Relaxed structures: YbNi2Si2

In YbNi2Si2, one Ni atom in 10 was replaced by Co, Ag or Pt. All runs used one cell of 25 atoms, in which the atoms and the lattice relaxed.

Co substituting for Ni in YbNi2Si2 (I4/mmm), 1 in 10, relaxed in r2SCAN:
{"group": "I-4", "cell": {"a": 8.731, "c": 9.588}, "sites": [["Co", "2a", 0, 0, 0], ["Ni", "2b", 0, 0, 0.5], ["Ni", "8g", 0.0985, 0.6996, 0.4994], ["Ni", "8g", 0.0994, 0.7016, 0.9999], ["Si", "4f", 0, 0.5, 0.623], ["Si", "8g", 0.0992, 0.1985, 0.1225], ["Si", "8g", 0.1009, 0.1997, 0.3777], ["Yb", "2c", 0, 0.5, 0.25], ["Yb", "8g", 0.1001, 0.1999, 0.7498]]}

Co substituting for Ni in YbNi2Si2 (I4/mmm), 1 in 10, relaxed in PBEsol:
{"group": "I-4", "cell": {"a": 8.665, "c": 9.567}, "sites": [["Co", "2a", 0, 0, 0], ["Ni", "2b", 0, 0, 0.5], ["Ni", "8g", 0.0988, 0.6995, 0.4993], ["Ni", "8g", 0.0997, 0.7012, 0.9999], ["Si", "4f", 0, 0.5, 0.6239], ["Si", "8g", 0.099, 0.1985, 0.1234], ["Si", "8g", 0.1008, 0.1996, 0.3766], ["Yb", "2c", 0, 0.5, 0.25], ["Yb", "8g", 0.1001, 0.1999, 0.7499]]}

Ag substituting for Ni in YbNi2Si2 (I4/mmm), 1 in 10, relaxed in r2SCAN:
{"group": "I-4", "cell": {"a": 8.843, "c": 9.602}, "sites": [["Ag", "2a", 0, 0, 0], ["Ni", "2b", 0, 0, 0.5], ["Ni", "8g", 0.0968, 0.7008, 0.5018], ["Ni", "8g", 0.0994, 0.6999, 0.9987], ["Si", "4f", 0, 0.5, 0.622], ["Si", "8g", 0.1013, 0.2011, 0.3798], ["Si", "8g", 0.1071, 0.2142, 0.1296], ["Yb", "2c", 0, 0.5, 0.25], ["Yb", "8g", 0.0984, 0.2005, 0.7477]]}

Ag substituting for Ni in YbNi2Si2 (I4/mmm), 1 in 10, relaxed in PBEsol:
{"group": "I-4", "cell": {"a": 8.771, "c": 9.584}, "sites": [["Ag", "2a", 0, 0, 0], ["Ni", "2b", 0, 0, 0.5], ["Ni", "8g", 0.0969, 0.7008, 0.5022], ["Ni", "8g", 0.0992, 0.7002, 0.9987], ["Si", "4f", 0, 0.5, 0.6232], ["Si", "8g", 0.101, 0.2012, 0.379], ["Si", "8g", 0.1069, 0.2141, 0.1302], ["Yb", "2c", 0, 0.5, 0.25], ["Yb", "8g", 0.0984, 0.2004, 0.7476]]}

Pt substituting for Ni in YbNi2Si2 (I4/mmm), 1 in 10, relaxed in r2SCAN:
{"group": "I-4", "cell": {"a": 8.807, "c": 9.603}, "sites": [["Ni", "2b", 0, 0, 0.5], ["Ni", "8g", 0.0951, 0.7007, 0.5005], ["Ni", "8g", 0.0984, 0.7014, 0.9994], ["Pt", "2a", 0, 0, 0], ["Si", "4f", 0, 0.5, 0.6225], ["Si", "8g", 0.1025, 0.2002, 0.3791], ["Si", "8g", 0.1051, 0.2099, 0.1266], ["Yb", "2c", 0, 0.5, 0.25], ["Yb", "8g", 0.0991, 0.2005, 0.7483]]}

Pt substituting for Ni in YbNi2Si2 (I4/mmm), 1 in 10, relaxed in PBEsol:
{"group": "I-4", "cell": {"a": 8.737, "c": 9.587}, "sites": [["Ni", "2b", 0, 0, 0.5], ["Ni", "8g", 0.0951, 0.7006, 0.5008], ["Ni", "8g", 0.0987, 0.7015, 0.9993], ["Pt", "2a", 0, 0, 0], ["Si", "4f", 0, 0.5, 0.6236], ["Si", "8g", 0.1024, 0.2001, 0.3782], ["Si", "8g", 0.1051, 0.2103, 0.1277], ["Yb", "2c", 0, 0.5, 0.25], ["Yb", "8g", 0.099, 0.2002, 0.7484]]}
